Relaxed structures: Ag9ZnIn2

In Ag9ZnIn2, one In atom in 4 was replaced by Cd, Sn or Au. All runs used one cell of 24 atoms, in which the atoms and the lattice relaxed.

Ag9ZnIn2 (P4/mmm), relaxed in r2SCAN:
{"group": "P4/mmm", "cell": {"a": 4.192, "c": 12.102}, "sites": [["Ag", "1a", 0, 0, 0], ["Ag", "2e", 0, 0.5, 0.5], ["Ag", "2g", 0, 0, 0.3281], ["Ag", "4i", 0, 0.5, 0.1569], ["In", "2h", 0.5, 0.5, 0.3288], ["Zn", "1c", 0.5, 0.5, 0]]}

Ag9ZnIn2 (P4/mmm), relaxed in PBEsol:
{"group": "P4/mmm", "cell": {"a": 4.145, "c": 11.979}, "sites": [["Ag", "1a", 0, 0, 0], ["Ag", "2e", 0, 0.5, 0.5], ["Ag", "2g", 0, 0, 0.3282], ["Ag", "4i", 0, 0.5, 0.1573], ["In", "2h", 0.5, 0.5, 0.3289], ["Zn", "1c", 0.5, 0.5, 0]]}

Ag9ZnIn2 (P4/mmm), relaxed in r2SCAN+rVV10:
{"group": "P4/mmm", "cell": {"a": 4.164, "c": 12.021}, "sites": [["Ag", "1a", 0, 0, 0], ["Ag", "2e", 0, 0.5, 0.5], ["Ag", "2g", 0, 0, 0.3282], ["Ag", "4i", 0, 0.5, 0.1571], ["In", "2h", 0.5, 0.5, 0.3288], ["Zn", "1c", 0.5, 0.5, 0]]}

Ag9ZnIn2 (P4/mmm), relaxed in HSE06:
{"group": "P4/mmm", "cell": {"a": 4.22, "c": 12.204}, "sites": [["Ag", "1a", 0, 0, 0], ["Ag", "2e", 0, 0.5, 0.5], ["Ag", "2g", 0, 0, 0.3285], ["Ag", "4i", 0, 0.5, 0.1581], ["In", "2h", 0.5, 0.5, 0.3294], ["Zn", "1c", 0.5, 0.5, 0]]}

Ag9ZnIn2 (P4/mmm), relaxed in HISS:
{"group": "P4/mmm", "cell": {"a": 4.215, "c": 12.181}, "sites": [["Ag", "1a", 0, 0, 0], ["Ag", "2e", 0, 0.5, 0.5], ["Ag", "2g", 0, 0, 0.3287], ["Ag", "4i", 0, 0.5, 0.1583], ["In", "2h", 0.5, 0.5, 0.3294], ["Zn", "1c", 0.5, 0.5, 0]]}

Cd substituting for In in Ag9ZnIn2 (P4/mmm), 1 in 4, relaxed in r2SCAN:
{"group": "I4mm", "cell": {"a": 5.88, "c": 24.508}, "sites": [["Ag", "4b", 0, 0.5, 0.0001], ["Ag", "4b", 0, 0.5, 0.164], ["Ag", "4b", 0, 0.5, 0.3359], ["Ag", "8c", 0.2494, 0.2494, 0.0788], ["Ag", "8c", 0.2494, 0.2494, 0.2497], ["Ag", "8c", 0.2498, 0.2498, 0.9215], ["Cd", "2a", 0, 0, 0.1643], ["In", "2a", 0, 0, 0.3353], ["In", "2a", 0, 0, 0.6642], ["In", "2a", 0, 0, 0.8355], ["Zn", "2a", 0, 0, 0.0007], ["Zn", "2a", 0, 0, 0.5]]}

Cd substituting for In in Ag9ZnIn2 (P4/mmm), 1 in 4, relaxed in PBEsol:
{"group": "I4mm", "cell": {"a": 5.812, "c": 24.269}, "sites": [["Ag", "4b", 0, 0.5, 0.0001], ["Ag", "4b", 0, 0.5, 0.1641], ["Ag", "4b", 0, 0.5, 0.3358], ["Ag", "8c", 0.2494, 0.2494, 0.079], ["Ag", "8c", 0.2495, 0.2495, 0.2496], ["Ag", "8c", 0.2499, 0.2499, 0.9213], ["Cd", "2a", 0, 0, 0.1643], ["In", "2a", 0, 0, 0.3353], ["In", "2a", 0, 0, 0.6643], ["In", "2a", 0, 0, 0.8353], ["Zn", "2a", 0, 0, 0.0007], ["Zn", "2a", 0, 0, 0.5002]]}

Cd substituting for In in Ag9ZnIn2 (P4/mmm), 1 in 4, relaxed in r2SCAN+rVV10:
{"group": "I4mm", "cell": {"a": 5.839, "c": 24.361}, "sites": [["Ag", "4b", 0, 0.5, 0.0002], ["Ag", "4b", 0, 0.5, 0.164], ["Ag", "4b", 0, 0.5, 0.3359], ["Ag", "8c", 0.2494, 0.2494, 0.0789], ["Ag", "8c", 0.2494, 0.2494, 0.2496], ["Ag", "8c", 0.2498, 0.2498, 0.9215], ["Cd", "2a", 0, 0, 0.1643], ["In", "2a", 0, 0, 0.3353], ["In", "2a", 0, 0, 0.6642], ["In", "2a", 0, 0, 0.8354], ["Zn", "2a", 0, 0, 0.0007], ["Zn", "2a", 0, 0, 0.5001]]}

Cd substituting for In in Ag9ZnIn2 (P4/mmm), 1 in 4, relaxed in HSE06:
{"group": "I4mm", "cell": {"a": 5.92, "c": 24.731}, "sites": [["Ag", "4b", 0, 0.5, 0], ["Ag", "4b", 0, 0.5, 0.1643], ["Ag", "4b", 0, 0.5, 0.3358], ["Ag", "8c", 0.2496, 0.2496, 0.0792], ["Ag", "8c", 0.2497, 0.2497, 0.2499], ["Ag", "8c", 0.2498, 0.2498, 0.9209], ["Cd", "2a", 0, 0, 0.1646], ["In", "2a", 0, 0, 0.335], ["In", "2a", 0, 0, 0.6646], ["In", "2a", 0, 0, 0.8353], ["Zn", "2a", 0, 0, 0.0007], ["Zn", "2a", 0, 0, 0.4998]]}

Sn substituting for In in Ag9ZnIn2 (P4/mmm), 1 in 4, relaxed in r2SCAN:
{"group": "I4mm", "cell": {"a": 5.967, "c": 23.999}, "sites": [["Ag", "4b", 0, 0.5, 0.1639], ["Ag", "4b", 0, 0.5, 0.3363], ["Ag", "4b", 0, 0.5, 0.4998], ["Ag", "8c", 0.2491, 0.2491, 0.5778], ["Ag", "8c", 0.2492, 0.2492, 0.7505], ["Ag", "8c", 0.2499, 0.2499, 0.4217], ["In", "2a", 0, 0, 0.3362], ["In", "2a", 0, 0, 0.6641], ["In", "2a", 0, 0, 0.8361], ["Sn", "2a", 0, 0, 0.1644], ["Zn", "2a", 0, 0, 0.4998], ["Zn", "2a", 0, 0, 0.9994]]}

Sn substituting for In in Ag9ZnIn2 (P4/mmm), 1 in 4, relaxed in PBEsol:
{"group": "I4mm", "cell": {"a": 5.89, "c": 23.825}, "sites": [["Ag", "4b", 0, 0.5, 0.1638], ["Ag", "4b", 0, 0.5, 0.3363], ["Ag", "4b", 0, 0.5, 0.4998], ["Ag", "8c", 0.2492, 0.2492, 0.5781], ["Ag", "8c", 0.2493, 0.2493, 0.7504], ["Ag", "8c", 0.2499, 0.2499, 0.4215], ["In", "2a", 0, 0, 0.336], ["In", "2a", 0, 0, 0.6643], ["In", "2a", 0, 0, 0.836], ["Sn", "2a", 0, 0, 0.1645], ["Zn", "2a", 0, 0, 0.4998], ["Zn", "2a", 0, 0, 0.9996]]}

Sn substituting for In in Ag9ZnIn2 (P4/mmm), 1 in 4, relaxed in r2SCAN+rVV10:
{"group": "I4mm", "cell": {"a": 5.926, "c": 23.858}, "sites": [["Ag", "4b", 0, 0.5, 0.1639], ["Ag", "4b", 0, 0.5, 0.3363], ["Ag", "4b", 0, 0.5, 0.4998], ["Ag", "8c", 0.2492, 0.2492, 0.5779], ["Ag", "8c", 0.2492, 0.2492, 0.7505], ["Ag", "8c", 0.2499, 0.2499, 0.4216], ["In", "2a", 0, 0, 0.3361], ["In", "2a", 0, 0, 0.6641], ["In", "2a", 0, 0, 0.8361], ["Sn", "2a", 0, 0, 0.1644], ["Zn", "2a", 0, 0, 0.4998], ["Zn", "2a", 0, 0, 0.9994]]}

Sn substituting for In in Ag9ZnIn2 (P4/mmm), 1 in 4, relaxed in HSE06:
{"group": "I4mm", "cell": {"a": 6.027, "c": 24.018}, "sites": [["Ag", "4b", 0, 0.5, 0.164], ["Ag", "4b", 0, 0.5, 0.3362], ["Ag", "4b", 0, 0.5, 0.4998], ["Ag", "8c", 0.2494, 0.2494, 0.5784], ["Ag", "8c", 0.2495, 0.2495, 0.7504], ["Ag", "8c", 0.2499, 0.2499, 0.4213], ["In", "2a", 0, 0, 0.3361], ["In", "2a", 0, 0, 0.6643], ["In", "2a", 0, 0, 0.8358], ["Sn", "2a", 0, 0, 0.1647], ["Zn", "2a", 0, 0, 0.4998], ["Zn", "2a", 0, 0, 0.9992]]}

Au substituting for In in Ag9ZnIn2 (P4/mmm), 1 in 4, relaxed in r2SCAN:
{"group": "I4mm", "cell": {"a": 5.821, "c": 24.87}, "sites": [["Ag", "4b", 0, 0.5, 0.0004], ["Ag", "4b", 0, 0.5, 0.164], ["Ag", "4b", 0, 0.5, 0.3356], ["Ag", "8c", 0.2485, 0.2485, 0.0796], ["Ag", "8c", 0.2486, 0.2486, 0.249], ["Ag", "8c", 0.2499, 0.2499, 0.9214], ["Au", "2a", 0, 0, 0.1646], ["In", "2a", 0, 0, 0.3349], ["In", "2a", 0, 0, 0.6644], ["In", "2a", 0, 0, 0.8344], ["Zn", "2a", 0, 0, 0.0007], ["Zn", "2a", 0, 0, 0.501]]}

Au substituting for In in Ag9ZnIn2 (P4/mmm), 1 in 4, relaxed in PBEsol:
{"group": "I4mm", "cell": {"a": 5.754, "c": 24.611}, "sites": [["Ag", "4b", 0, 0.5, 0.0004], ["Ag", "4b", 0, 0.5, 0.164], ["Ag", "4b", 0, 0.5, 0.3356], ["Ag", "8c", 0.2485, 0.2485, 0.0798], ["Ag", "8c", 0.2485, 0.2485, 0.249], ["Ag", "8c", 0.2499, 0.2499, 0.9212], ["Au", "2a", 0, 0, 0.1647], ["In", "2a", 0, 0, 0.3348], ["In", "2a", 0, 0, 0.6646], ["In", "2a", 0, 0, 0.8342], ["Zn", "2a", 0, 0, 0.0006], ["Zn", "2a", 0, 0, 0.5011]]}

Au substituting for In in Ag9ZnIn2 (P4/mmm), 1 in 4, relaxed in r2SCAN+rVV10:
{"group": "I4mm", "cell": {"a": 5.783, "c": 24.703}, "sites": [["Ag", "4b", 0, 0.5, 0.0004], ["Ag", "4b", 0, 0.5, 0.164], ["Ag", "4b", 0, 0.5, 0.3356], ["Ag", "8c", 0.2485, 0.2485, 0.0796], ["Ag", "8c", 0.2487, 0.2487, 0.249], ["Ag", "8c", 0.25, 0.25, 0.9213], ["Au", "2a", 0, 0, 0.1647], ["In", "2a", 0, 0, 0.3349], ["In", "2a", 0, 0, 0.6644], ["In", "2a", 0, 0, 0.8344], ["Zn", "2a", 0, 0, 0.0006], ["Zn", "2a", 0, 0, 0.501]]}

Au substituting for In in Ag9ZnIn2 (P4/mmm), 1 in 4, relaxed in HSE06:
{"group": "I4mm", "cell": {"a": 5.856, "c": 25.104}, "sites": [["Ag", "4b", 0, 0.5, 0.0004], ["Ag", "4b", 0, 0.5, 0.1642], ["Ag", "4b", 0, 0.5, 0.3355], ["Ag", "8c", 0.2484, 0.2484, 0.0802], ["Ag", "8c", 0.2485, 0.2485, 0.249], ["Ag", "8c", 0.2499, 0.2499, 0.9208], ["Au", "2a", 0, 0, 0.165], ["In", "2a", 0, 0, 0.3345], ["In", "2a", 0, 0, 0.6648], ["In", "2a", 0, 0, 0.834], ["Zn", "2a", 0, 0, 0.0007], ["Zn", "2a", 0, 0, 0.501]]}

Au substituting for In in Ag9ZnIn2 (P4/mmm), 1 in 4, relaxed in HISS:
{"group": "I4mm", "cell": {"a": 5.85, "c": 25.078}, "sites": [["Ag", "4b", 0, 0.5, 0.0004], ["Ag", "4b", 0, 0.5, 0.1642], ["Ag", "4b", 0, 0.5, 0.3355], ["Ag", "8c", 0.2485, 0.2485, 0.0802], ["Ag", "8c", 0.2486, 0.2486, 0.2491], ["Ag", "8c", 0.2499, 0.2499, 0.9207], ["Au", "2a", 0, 0, 0.165], ["In", "2a", 0, 0, 0.3345], ["In", "2a", 0, 0, 0.6648], ["In", "2a", 0, 0, 0.8341], ["Zn", "2a", 0, 0, 0.0008], ["Zn", "2a", 0, 0, 0.5008]]}
